Relaxed structures: In2B5N7

In In2B5N7, one B atom in 15 (site 4 of 5) was replaced by Al, Si or Ga. All runs used one cell of 42 atoms, in which the atoms and the lattice relaxed.

In2B5N7 (Cm), relaxed in PBEsol:
{"group": "Cm", "cell": {"a": 14.102, "b": 2.714, "c": 6.578, "beta": 113.34}, "sites": [["B", "2a", 0.0372, 0, 0.9893], ["B", "2a", 0.077, 0.5, 0.6917], ["B", "2a", 0.1403, 0, 0.4295], ["B", "2a", 0.2097, 0.5, 0.1618], ["B", "2a", 0.2274, 0, 0.8335], ["In", "2a", 0.3639, 0.5, 0.6527], ["In", "2a", 0.4217, 0, 0.2396], ["N", "2a", 0.0389, 0, 0.7498], ["N", "2a", 0.0844, 0.5, 0.4663], ["N", "2a", 0.1491, 0, 0.1918], ["N", "2a", 0.2076, 0.5, 0.9188], ["N", "2a", 0.2441, 0, 0.6342], ["N", "2a", 0.3249, 0.5, 0.3099], ["N", "2a", 0.4739, 0, 0.9811]]}

In2B5N7 (Cm), relaxed in r2SCAN+rVV10:
{"group": "Cm", "cell": {"a": 14.054, "b": 2.706, "c": 6.607, "beta": 112.54}, "sites": [["B", "2a", 0.039, 0, 0.9875], ["B", "2a", 0.0661, 0.5, 0.6687], ["B", "2a", 0.1394, 0, 0.4274], ["B", "2a", 0.2139, 0.5, 0.1677], ["B", "2a", 0.2271, 0, 0.8375], ["In", "2a", 0.3611, 0.5, 0.6592], ["In", "2a", 0.4182, 0, 0.2326], ["N", "2a", 0.0413, 0, 0.7474], ["N", "2a", 0.0812, 0.5, 0.4594], ["N", "2a", 0.1502, 0, 0.1916], ["N", "2a", 0.22, 0.5, 0.9361], ["N", "2a", 0.2402, 0, 0.6324], ["N", "2a", 0.3278, 0.5, 0.3236], ["N", "2a", 0.4744, 0, 0.979]]}

Al substituting for B (site 4 of 5) in In2B5N7 (Cm), 1 in 15, relaxed in r2SCAN:
42
Lattice="-2.7568 0 6.1242 7.09 -4.0946 0.2196 7.09 4.0946 0.2196" pbc="T T T"
B 2.511 -1.365 1.021
B 2.611 1.359 1.103
N 1.592 0 1.245
N 8.786 -1.365 1.272
B 9.701 0.006 1.323
In 5.255 -2.77 1.497
In 5.255 0.04 1.497
N 8.682 1.365 1.465
In 5.329 2.73 1.788
N 3.766 -1.365 1.891
N 3.743 1.359 2.176
N 10.833 0.006 2.396
B 0.755 -0.047 2.705
Al 7.914 -1.365 2.896
B 7.845 1.412 2.925
N 6.849 -2.88 3.072
N 6.849 0.15 3.072
N 7 2.73 3.157
In 3.268 -1.365 3.922
N 1.674 0.035 3.964
N 8.764 1.33 4.184
B 6.071 -2.782 4.298
B 6.071 0.052 4.298
In 3.385 1.34 4.276
N 8.92 -1.365 4.414
In 10.475 0.025 4.495
B 6.33 2.73 4.568
N 5.547 -1.365 4.732
N -1.503 0.006 4.663
N 5.588 1.359 4.882
B 0.931 0.045 5.193
B 8.021 1.32 5.413
N 0.36 -1.365 5.643
B 8.104 -1.365 5.56
N 0.619 1.337 5.875
B -2.178 0.002 6.12
N 7.709 0.028 6.095
N 4.04 -2.73 6.208
B 4.913 -1.365 6.199
N 4.04 0 6.208
B 4.912 1.363 6.339
N 4.037 2.73 6.307

Al substituting for B (site 4 of 5) in In2B5N7 (Cm), 1 in 15, relaxed in PBEsol:
42
Lattice="-2.7577 0 6.1118 7.0766 -4.0907 0.2119 7.0766 4.0907 0.2119" pbc="T T T"
B 2.501 -1.364 1.018
B 2.591 1.355 1.092
N 1.586 0 1.243
N 8.766 -1.364 1.255
B 9.667 0.009 1.304
In 5.249 -2.763 1.493
In 5.249 0.036 1.493
N 8.662 1.363 1.455
In 5.318 2.727 1.764
N 3.755 -1.364 1.889
N 3.732 1.359 2.149
N 10.809 0.004 2.361
B 0.752 -0.047 2.692
Al 7.898 -1.364 2.883
B 7.828 1.411 2.904
N 6.838 -2.884 3.061
N 6.838 0.157 3.061
N 6.984 2.727 3.14
In 3.264 -1.364 3.924
N 1.665 0.034 3.951
In 3.382 1.336 4.246
N 8.742 1.33 4.163
B 6.072 -2.778 4.302
B 6.072 0.051 4.302
N 8.91 -1.364 4.406
In 10.459 0.027 4.458
B 6.313 2.727 4.551
N 5.542 -1.364 4.724
N -1.503 0.001 4.659
N 5.574 1.362 4.871
B 0.919 0.041 5.182
B 7.996 1.323 5.394
B 8.071 -1.364 5.543
N 0.352 -1.364 5.634
N 0.588 1.337 5.849
B -2.183 -0.002 6.107
N 7.664 0.027 6.06
N 4.032 -2.728 6.189
B 4.899 -1.364 6.182
N 4.032 0.001 6.189
B 4.894 1.365 6.319
N 4.029 2.727 6.287

Al substituting for B (site 4 of 5) in In2B5N7 (Cm), 1 in 15, relaxed in r2SCAN+rVV10:
42
Lattice="-2.7562 0 6.1136 7.076 -4.0894 0.2135 7.076 4.0894 0.2135" pbc="T T T"
B 2.506 -1.363 1.021
B 2.603 1.356 1.1
N 1.587 0 1.242
N 8.767 -1.363 1.261
B 9.679 0.007 1.313
In 5.241 -2.766 1.489
In 5.241 0.039 1.489
N 8.663 1.363 1.455
In 5.315 2.726 1.776
N 3.756 -1.363 1.894
N 3.734 1.357 2.17
N 10.81 0.006 2.383
B 0.753 -0.047 2.697
Al 7.894 -1.363 2.881
B 7.829 1.411 2.91
N 6.833 -2.877 3.056
N 6.833 0.15 3.056
N 6.983 2.726 3.142
In 3.264 -1.363 3.926
N 1.67 0.034 3.955
N 8.746 1.329 4.168
B 6.058 -2.778 4.284
B 6.058 0.052 4.284
In 3.375 1.339 4.263
N 8.898 -1.363 4.397
In 10.451 0.024 4.477
B 6.313 2.726 4.55
N 5.534 -1.363 4.717
N -1.503 0.005 4.653
N 5.573 1.358 4.867
B 0.928 0.043 5.183
B 8.004 1.32 5.397
B 8.083 -1.363 5.543
N 0.359 -1.363 5.635
N 0.612 1.335 5.863
B -2.18 0.002 6.108
N 7.688 0.028 6.076
N 4.024 -2.726 6.188
B 4.899 -1.363 6.183
N 4.024 -0.001 6.188
B 4.896 1.361 6.322
N 4.02 2.726 6.287

Si substituting for B (site 4 of 5) in In2B5N7 (Cm), 1 in 15, spin-polarized, relaxed in r2SCAN:
42
Lattice="-2.6852 0 6.1324 7.1698 -4.0517 0.341 7.1698 4.0517 0.341" pbc="T T T"
B 2.531 -1.351 0.977
B 2.687 1.326 1.219
N 1.634 0.001 1.272
In 5.335 -2.748 1.588
N 8.939 -1.351 1.602
In 5.335 0.047 1.588
B 9.857 0.024 1.56
N 8.803 1.349 1.613
N 3.825 -1.351 1.74
In 5.406 2.701 1.94
N 3.817 1.321 2.321
B 0.806 -0.037 2.718
N 10.987 0.03 2.662
Si 8.058 -1.351 3.106
B 7.976 1.388 3.059
N 7.008 -2.765 3.209
N 7.008 0.063 3.209
N 7.108 2.701 3.278
In 3.25 -1.351 3.744
N 1.682 0.064 3.978
N 8.852 1.287 4.319
In 3.481 1.272 4.438
B 6.221 -2.709 4.464
N 9.017 -1.351 4.539
B 6.221 0.008 4.464
N -1.415 0.032 4.674
B 6.478 2.701 4.706
In 10.65 0.079 4.779
N 5.857 -1.351 5.006
N 5.755 1.319 5.015
B 0.984 0.049 5.224
N 0.39 -1.351 5.617
B 8.154 1.301 5.565
B 8.243 -1.351 5.755
N 0.776 1.321 6
B -2.083 0.03 6.135
B 5.018 -1.351 6.305
N 7.946 0.029 6.341
N 4.231 -2.705 6.392
N 4.231 0.004 6.392
N 4.191 2.701 6.433
B 5.087 1.321 6.476

Si substituting for B (site 4 of 5) in In2B5N7 (Cm), 1 in 15, spin-polarized, relaxed in PBEsol (doubtful):
42
Lattice="-2.694 0 6.1177 7.1425 -4.0513 0.3179 7.1425 4.0513 0.3179" pbc="T T T"
B 2.514 -1.35 0.979
B 2.658 1.319 1.194
N 1.622 0 1.265
N 8.871 -1.35 1.532
B 9.8 0.032 1.512
In 5.309 -2.745 1.564
In 5.309 0.044 1.564
N 8.765 1.351 1.583
N 3.802 -1.35 1.754
In 5.38 2.701 1.896
N 3.786 1.33 2.282
N 10.928 0.021 2.599
B 0.803 -0.041 2.703
B 7.945 1.391 3.021
Si 8.009 -1.35 3.061
N 6.976 -2.778 3.176
N 6.976 0.077 3.176
N 7.077 2.701 3.243
In 3.271 -1.35 3.778
N 1.674 0.056 3.967
N 8.816 1.295 4.285
B 6.197 -2.715 4.437
B 6.197 0.014 4.437
In 3.459 1.281 4.394
N 8.969 -1.35 4.493
N -1.418 0.026 4.666
In 10.601 0.069 4.712
B 6.444 2.701 4.671
N 5.819 -1.35 4.964
N 5.724 1.325 4.984
B 0.962 0.046 5.209
B 8.104 1.304 5.527
N 0.377 -1.35 5.612
B 8.174 -1.35 5.703
N 0.734 1.323 5.966
B -2.097 0.022 6.117
N 4.196 -2.707 6.349
B 5.005 -1.35 6.297
N 4.196 0.007 6.349
N 7.876 0.027 6.284
B 5.046 1.329 6.435
N 4.163 2.701 6.393

Si substituting for B (site 4 of 5) in In2B5N7 (Cm), 1 in 15, spin-polarized, relaxed in r2SCAN+rVV10:
42
Lattice="-2.6847 0 6.1219 7.1525 -4.0463 0.3334 7.1525 4.0463 0.3334" pbc="T T T"
B 2.524 -1.349 0.976
B 2.679 1.323 1.215
N 1.628 0.001 1.268
B 9.831 0.026 1.549
In 5.32 -2.745 1.579
N 8.913 -1.349 1.586
In 5.32 0.047 1.579
N 8.78 1.348 1.601
N 3.815 -1.349 1.739
In 5.387 2.698 1.928
N 3.804 1.319 2.317
B 0.803 -0.038 2.708
N 10.956 0.03 2.65
B 7.955 1.387 3.041
Si 8.034 -1.349 3.088
N 6.985 -2.762 3.19
N 6.985 0.065 3.19
N 7.088 2.698 3.26
In 3.248 -1.349 3.744
N 1.677 0.063 3.967
N 8.829 1.285 4.3
B 6.201 -2.706 4.445
B 6.201 0.008 4.445
In 3.467 1.272 4.43
N 8.99 -1.349 4.52
N -1.416 0.031 4.664
B 6.458 2.698 4.687
In 10.62 0.077 4.763
N 5.841 -1.349 4.989
N 5.737 1.318 4.998
B 0.979 0.048 5.214
B 8.132 1.301 5.547
N 0.387 -1.349 5.606
B 8.217 -1.349 5.735
N 0.771 1.319 5.989
B -2.084 0.03 6.123
B 5.002 -1.349 6.288
N 7.924 0.03 6.322
N 4.212 -2.702 6.369
N 4.212 0.005 6.369
N 4.171 2.698 6.412
B 5.068 1.319 6.457

Ga substituting for B (site 4 of 5) in In2B5N7 (Cm), 1 in 15, relaxed in r2SCAN:
42
Lattice="-2.7634 0 6.1396 7.1 -4.0981 0.2169 7.1 4.0981 0.2169" pbc="T T T"
B 2.514 -1.366 1.019
B 2.618 1.356 1.097
N 8.818 -1.366 1.239
N 1.593 0.001 1.248
B 9.718 0.01 1.314
In 5.26 -2.774 1.491
In 5.26 0.042 1.491
N 8.693 1.365 1.465
In 5.337 2.732 1.793
N 3.771 -1.366 1.884
N 3.747 1.36 2.173
N 10.847 0.006 2.39
B 0.748 -0.052 2.716
Ga 7.934 -1.366 2.892
B 7.848 1.418 2.933
N 6.837 -2.911 3.082
N 6.837 0.179 3.082
N 7.005 2.732 3.168
In 3.263 -1.366 3.911
N 1.673 0.038 3.97
N 8.773 1.328 4.187
B 6.07 -2.79 4.312
B 6.07 0.058 4.312
In 3.4 1.333 4.28
N 8.969 -1.366 4.46
In 10.5 0.034 4.497
B 6.334 2.732 4.582
N 5.546 -1.366 4.736
N -1.513 0.002 4.682
N 5.587 1.364 4.899
B 0.933 0.045 5.201
B 8.033 1.321 5.418
B 8.122 -1.366 5.583
N 0.357 -1.366 5.651
N 0.618 1.335 5.884
B -2.187 -0.001 6.143
N 7.718 0.031 6.101
N 4.045 -2.732 6.226
B 4.914 -1.366 6.202
N 4.045 0 6.226
N 4.042 2.732 6.333
B 4.913 1.367 6.36

Ga substituting for B (site 4 of 5) in In2B5N7 (Cm), 1 in 15, relaxed in PBEsol:
42
Lattice="-2.7632 0 6.1247 7.0856 -4.0939 0.21 7.0856 4.0939 0.21" pbc="T T T"
B 2.504 -1.365 1.017
B 2.596 1.353 1.084
N 8.795 -1.365 1.226
N 1.587 0.001 1.245
B 9.682 0.012 1.294
In 5.253 -2.766 1.489
In 5.253 0.037 1.489
N 8.672 1.363 1.456
In 5.326 2.729 1.766
N 3.759 -1.365 1.887
N 3.735 1.361 2.142
N 10.82 0.004 2.352
B 0.747 -0.052 2.701
Ga 7.915 -1.365 2.881
B 7.833 1.417 2.911
N 6.826 -2.913 3.072
N 6.826 0.184 3.072
N 6.988 2.729 3.149
In 3.262 -1.365 3.918
N 1.665 0.036 3.955
In 3.398 1.329 4.245
N 8.751 1.328 4.165
B 6.073 -2.785 4.318
B 6.073 0.056 4.318
N 8.957 -1.365 4.449
In 10.484 0.035 4.455
B 6.317 2.729 4.564
N 5.542 -1.365 4.729
N -1.512 -0.002 4.677
N 5.573 1.367 4.887
B 0.922 0.04 5.187
B 8.007 1.325 5.397
N 0.352 -1.365 5.642
B 8.089 -1.365 5.562
N 0.584 1.335 5.852
B -2.191 -0.005 6.126
N 7.67 0.029 6.062
N 4.036 -2.729 6.206
B 4.899 -1.365 6.186
N 4.036 0 6.206
B 4.894 1.37 6.336
N 4.034 2.729 6.309

Ga substituting for B (site 4 of 5) in In2B5N7 (Cm), 1 in 15, relaxed in r2SCAN+rVV10:
42
Lattice="-2.7626 0 6.1286 7.0853 -4.0929 0.2107 7.0853 4.0929 0.2107" pbc="T T T"
B 2.509 -1.364 1.019
B 2.61 1.354 1.094
N 8.798 -1.364 1.228
N 1.588 0.001 1.245
B 9.695 0.01 1.304
In 5.246 -2.769 1.484
In 5.246 0.041 1.484
N 8.673 1.363 1.456
In 5.323 2.729 1.782
N 3.761 -1.364 1.888
N 3.737 1.359 2.167
N 10.822 0.006 2.377
B 0.746 -0.052 2.707
Ga 7.913 -1.364 2.878
B 7.832 1.417 2.918
N 6.82 -2.908 3.067
N 6.82 0.18 3.067
N 6.988 2.729 3.152
In 3.26 -1.364 3.916
N 1.669 0.037 3.96
N 8.755 1.327 4.17
B 6.056 -2.786 4.298
B 6.056 0.058 4.298
In 3.39 1.332 4.267
N 8.945 -1.364 4.441
In 10.475 0.032 4.477
B 6.317 2.729 4.564
N 5.533 -1.364 4.72
N -1.514 0.002 4.672
N 5.572 1.363 4.883
B 0.93 0.043 5.19
B 8.015 1.321 5.401
N 0.356 -1.364 5.643
B 8.1 -1.364 5.564
N 0.61 1.333 5.87
B -2.189 -0.002 6.131
N 7.696 0.031 6.081
N 4.028 -2.727 6.205
B 4.9 -1.364 6.186
N 4.028 -0.001 6.205
B 4.896 1.366 6.341
N 4.025 2.729 6.312
